Tetragonal Cs2PtH2 from first principles

Cs2PtH2 was built from Rb2PtH2 (I4/mmm) by replacing Rb by Cs.

HSE06: hybrid DFT (VASP), gave the structure
r2SCAN: meta-GGA DFT (VASP), relaxed for itself
RPA@r2SCAN: random-phase approximation (VASP), at the HSE06 geometry

Computing times, on virtual CPUs of a shared Intel Xeon server
Method | k-points | One run
HSE06 (VASP) | 3×3×3 | not given
r2SCAN (VASP) | 6×6×6 | not given
SCAN (GPAW) | 6×6×6 | 2.6 min on 2 CPUs
RS-DDH (VASP) | 4×4×4 | not given
RPA@r2SCAN (VASP) | n/a | not given
One run is the wall time to compute the 5-atom cell from scratch, at fixed geometry with those k-points, plus any analysis of its bands, orbitals and charges, which differs between methods. One run of RS-DDH (VASP) leaves out the run for its permittivity. Semilocal runs correct the energies, forces and stresses of HSE06 (VASP) for a coarse k-mesh, and a single run's time leaves them out. The RPA's time for a cell covers about twenty starts of its program, on the primitive cell and several k-meshes, which count as one run.

Spin-orbit coupling is left out of the properties listed below, though the crystal holds Pt. The RPA's numerical error is about 5 meV per atom in a crystal with a clear gap and 15 in one without, or at times three times that, so it doesn't resolve smaller differences. The HSE06 k-mesh is coarse, which can put its gap about 0.05 eV off.

The crystal is tetragonal (I4/mmm). Its primitive cell in extended XYZ format, in Å:
5
Lattice="-3.039 3.039 4.2851 3.039 -3.039 4.2851 3.039 3.039 -4.2851" pbc="T T T"
H 0 0 1.661
H 0 0 6.909
Cs 0 3.039 2.143
Cs 3.039 0 2.143
Pt 0 0 0

Cs has 4 H at 3.08 Å.

Property | Method and value
Band gap (eV) | HSE06 gives 2.66, r2SCAN gives 2.02
Formation energy (eV/atom) | HSE06 gives −0.391, r2SCAN gives −0.404, RPA@r2SCAN gives −0.370
Volume per atom (Å³) | HSE06 gives 31.66, r2SCAN gives 30.75
Harmonic-mean electron mass (m_e) | r2SCAN gives 0.526
Harmonic-mean hole mass (m_e) | r2SCAN gives 5.24

In HSE06 the gap is indirect; the conduction edge is mainly Pt p, Cs d and Cs s. LDA in the program GPAW disagrees on the volume per atom, giving 27.20 Å³. The hybrid RS-DDH in the program VASP disagrees on the band gap, giving 3.57 eV.

At 0 K, HSE06 finds no imaginary vibration at the zone centre, though PBEsol in the program Quantum ESPRESSO finds almost no stiffness against one strain.